Relaxed structures: Y2TaNbO8

The amount of N in Y2TaNbO8 was varied, by putting it in place of one O atom (site 2 of 4) in cells of 24 and 12 atoms. In each cell the atoms and the lattice relaxed.

N substituting for O (site 2 of 4) in Y2TaNbO8 (C2), 6.25% N, spin-polarized, relaxed in PBE (Quantum ESPRESSO):
24
Lattice="-0.1811 -5.5609 -3.8791 -0.1947 5.5434 -3.8535 7.0563 -0.0087 0.0816" pbc="T T T"
O 3.326 -0.379 -5.93
Y 4.948 1.456 -5.769
Ta 1.436 1.097 -5.732
N 6.719 -0.344 -5.485
O 3.616 -3.251 -5.434
O 0.048 2.341 -5.448
O 1.255 -2.318 -4.264
O 4.723 3.227 -4.168
O 5.22 -5.192 -3.972
O 1.774 0.381 -3.954
Y 3.366 -1.47 -3.843
Nb -0.168 -1.213 -3.805
Y 6.829 4.082 -3.778
Nb 3.311 4.391 -3.812
O 1.472 -5.218 -3.691
O 5.043 0.324 -3.695
O 1.901 3.229 -3.489
O 5.438 -2.357 -3.433
O 3.051 -3.242 -2.295
O 6.609 2.3 -2.22
O -0.009 -0.345 -2.067
Ta 5.201 1.103 -1.88
Y 1.681 1.437 -1.904
O 3.38 -0.353 -1.742

N substituting for O (site 2 of 4) in Y2TaNbO8 (C2), 12.5% N, spin-polarized, relaxed in PBE (Quantum ESPRESSO):
12
Lattice="-3.3268 0.0192 3.8395 3.7332 0.0104 3.9498 3.523 5.5423 0.0768" pbc="T T T"
Ta 1.844 1.088 2.009
N 3.618 5.205 2.221
O 0.442 2.32 2.291
O 5.132 3.259 3.571
O 2.136 0.415 3.811
Y 0.186 4.106 3.894
O -1.594 0.355 3.987
Nb 3.712 4.386 4.027
O 2.279 3.232 4.311
O -0.086 2.342 5.442
Y 2.011 1.497 5.848
O 3.895 5.226 5.785
